Relaxed structures: FeSe

The amount of Cl in FeSe was varied, by putting it in place of one Se atom in cells of 32, 16 and 8 atoms. In each cell the atoms and the lattice relaxed.

Cl substituting for Se in FeSe (P4/nmm), 25% Cl, spin-polarized, relaxed in rev-vdW-DF2 (VASP) (doubtful):
{"group": "I4mm", "cell": {"a": 4.98, "c": 11.553}, "sites": [["Cl", "2a", 0, 0, 0.8914], ["Fe", "8c", 0.2493, 0.2493, 0.2495], ["Se", "2a", 0, 0, 0.3925], ["Se", "4b", 0, 0.5, 0.109]]}
